Computed properties of KLaBr2Cl2 (R3m)

This crystal was built from RbLaCl4 (R-3m; itself made from SrCl2 by substitution) by replacing Rb by K, then replacing 50% of the Cl by Br in an ordered pattern.

We optimised the atoms and lattice with plane-wave PBE in Quantum ESPRESSO, keeping the symmetry. We then ran LAK (VASP) on the result. For comparison we relaxed it with the machine-learned potential PET-MAD-S 1.6+D3(BJ).

Computing times, on virtual CPUs of a shared server
Method | k-points | One run
PBE (Quantum ESPRESSO) | 6×6×6 | 2.2 min on 4 CPUs
LAK (VASP) | 6×6×6 | not given
PBE0@PBE (GPAW) | 4×4×4 | not given
PET-MAD-S 1.6+D3(BJ) | n/a | under 1 s on 1 CPU
One run is the wall time to compute the 6-atom cell from scratch, at fixed geometry with those k-points, plus any analysis of its bands, orbitals and charges, which differs between methods.

The formation energy's elemental references include the Br2 molecule.

The crystal is trigonal, R3m (No. 160, hexagonal axes), with a = 5.216 Å, c = 25.868 Å. Its sites are Br 3a (0, 0, 0.8639), 3a (0, 0, 0.3875); Cl 3a (0, 0, 0.6082), 3a (0, 0, 0.1424); K 3a (0, 0, 0.9970); La 3a (0, 0, 0.5010). K has 4 Br at 3.35 to 3.44 and 4 Cl at 3.34 to 3.76 Å; La has 4 Br at 2.93 to 3.11 and 4 Cl at 2.77 to 3.08 Å.

Band gap (eV): PBE gives 3.77, LAK gives 4.48
Formation energy (eV/atom): PBE gives −2.152, PET-MAD-S 1.6+D3(BJ) gives −2.519
Volume per atom (Å³): PBE gives 33.86, PET-MAD-S 1.6+D3(BJ) gives 32.21
Bulk modulus (GPa): PET-MAD-S 1.6+D3(BJ) gives 24

In PBE the gap is direct; the valence edge is mainly Br p and Cl p; the conduction edge is mainly La f.

At 0 K, PET-MAD-S 1.6+D3(BJ) finds no imaginary vibration in a supercell of 48 atoms. Its PBE energy of mixing from KLaCl4 and KLaBr4 in the R-3m structure is +11 meV/atom.